Relaxed structures: GaAs

Films of GaAs with (110) faces were cut to different thicknesses. Each has the bulk's composition, and bare surfaces. The in-plane lattice was held at the bulk's, and all atoms relaxed.

The (110) surface of GaAs (F-43m), 6.0 Å film, relaxed in r2SCAN (VASP):
6
Lattice="5.6669 0 0 0 4.0071 0 0 0 17.0232" pbc="T T F"
As 4.271 0 6.276
Ga 3.041 2.004 6.873
Ga 5.413 0 8.512
As 1.213 2.004 8.512
Ga 3.041 2.004 10.15
As 4.271 0 10.747

The (110) surface of GaAs (F-43m), 6.0 Å film, relaxed in PBEsol (VASP):
6
Lattice="5.6606 0 0 0 4.0027 0 0 0 17.0232" pbc="T T F"
As 4.276 0 6.269
Ga 3.043 2.001 6.889
Ga 5.388 0 8.512
As 1.201 2.001 8.512
Ga 3.043 2.001 10.134
As 4.276 0 10.754

The (110) surface of GaAs (F-43m), 8.0 Å film, relaxed in r2SCAN (VASP):
8
Lattice="5.6669 0 0 0 4.0071 0 0 0 19.0348" pbc="T T F"
As 4.274 0 6.262
Ga 3.1 2.004 6.971
Ga 5.515 0 8.397
As 1.278 2.004 8.564
As 4.111 0 10.471
Ga 2.682 2.004 10.637
Ga 0.267 0 12.064
As 1.441 2.004 12.773

The (110) surface of GaAs (F-43m), 8.0 Å film, relaxed in PBEsol (VASP):
8
Lattice="5.6606 0 0 0 4.0027 0 0 0 19.0348" pbc="T T F"
As 4.274 0 6.254
Ga 3.105 2.001 6.993
Ga 5.503 0 8.394
As 1.27 2.001 8.574
As 4.101 0 10.461
Ga 2.672 2.001 10.641
Ga 0.274 0 12.042
As 1.444 2.001 12.781

The (110) surface of GaAs (F-43m), 10.1 Å film, relaxed in r2SCAN (VASP):
10
Lattice="5.6669 0 0 0 4.0071 0 0 0 21.0464" pbc="T T F"
As 4.316 0 6.286
Ga 3.13 2.004 6.956
Ga 5.529 0 8.446
As 1.287 2.004 8.523
As 4.167 0 10.523
Ga 2.729 2.004 10.523
As 1.287 2.004 12.524
Ga 5.529 0 12.6
Ga 3.13 2.004 14.09
As 4.316 0 14.76

The (110) surface of GaAs (F-43m), 10.1 Å film, relaxed in PBEsol (VASP):
10
Lattice="5.6606 0 0 0 4.0027 0 0 0 21.0464" pbc="T T F"
As 4.32 0 6.283
Ga 3.136 2.001 6.977
Ga 5.514 0 8.449
As 1.279 2.001 8.526
As 4.158 0 10.523
Ga 2.721 2.001 10.523
As 1.279 2.001 12.52
Ga 5.514 0 12.597
Ga 3.136 2.001 14.07
As 4.32 0 14.764

The (110) surface of GaAs (F-43m), 12.1 Å film, relaxed in r2SCAN (VASP):
12
Lattice="5.6669 0 0 0 4.0071 0 0 0 23.058" pbc="T T F"
As 4.327 0 6.279
Ga 3.146 2.004 6.965
Ga 5.556 0 8.427
As 1.311 2.004 8.546
As 4.169 0 10.487
Ga 2.742 2.004 10.568
Ga 5.575 0 12.49
As 1.336 2.004 12.571
As 4.144 0 14.512
Ga 2.723 2.004 14.631
Ga 0.313 0 16.093
As 1.493 2.004 16.779

The (110) surface of GaAs (F-43m), 12.1 Å film, relaxed in PBEsol (VASP):
12
Lattice="5.6606 0 0 0 4.0027 0 0 0 23.058" pbc="T T F"
As 4.327 0 6.272
Ga 3.151 2.001 6.989
Ga 5.542 0 8.424
As 1.304 2.001 8.556
As 4.165 0 10.483
Ga 2.739 2.001 10.571
Ga 5.569 0 12.487
As 1.334 2.001 12.575
As 4.134 0 14.502
Ga 2.712 2.001 14.634
Ga 0.321 0 16.069
As 1.496 2.001 16.786
